Relaxed structures: AgAsSe2

In AgAsSe2, every As atom was replaced by Sb or Bi. Each began in the structure of AgAsSe2, and the atoms and the lattice relaxed within its symmetry.

AgAsSe2 (R-3m), unstable to distortion according to a learned potential, relaxed in PBEsol (GPAW):
{"group": "R-3m", "cell": {"a": 3.869, "c": 19.029}, "sites": [["Ag", "3b", 0, 0, 0.5], ["As", "3a", 0, 0, 0], ["Se", "6c", 0, 0, 0.2526]]}

AgAsSe2 (R-3m), unstable to distortion according to a learned potential, relaxed in LDA (CP2K):
{"group": "R-3m", "cell": {"a": 3.845, "c": 18.873}, "sites": [["Ag", "3b", 0, 0, 0.5], ["As", "3a", 0, 0, 0], ["Se", "6c", 0, 0, 0.2518]]}

AgSbSe2 (R-3m), unstable to distortion according to a learned potential, relaxed in LDA (CP2K):
{"group": "R-3m", "cell": {"a": 4.05, "c": 18.913}, "sites": [["Ag", "3b", 0, 0, 0.5], ["Sb", "3a", 0, 0, 0], ["Se", "6c", 0, 0, 0.2449]]}

AgBiSe2 (R-3m), relaxed in LDA (CP2K):
{"group": "R-3m", "cell": {"a": 4.109, "c": 19.116}, "sites": [["Ag", "3b", 0, 0, 0.5], ["Bi", "3a", 0, 0, 0], ["Se", "6c", 0, 0, 0.2426]]}

AgSbSe2 (R-3m), held on the lattice of AgAsSe2, relaxed in PBEsol (GPAW):
{"group": "R-3m", "cell": {"a": 3.869, "c": 19.029}, "sites": [["Ag", "3b", 0, 0, 0.5], ["Sb", "3a", 0, 0, 0], ["Se", "6c", 0, 0, 0.2449]]}

AgSbSe2 (R-3m), held on the lattice of AgAsSe2, relaxed in LDA (CP2K):
{"group": "R-3m", "cell": {"a": 3.845, "c": 18.873}, "sites": [["Ag", "3b", 0, 0, 0.5], ["Sb", "3a", 0, 0, 0], ["Se", "6c", 0, 0, 0.2442]]}
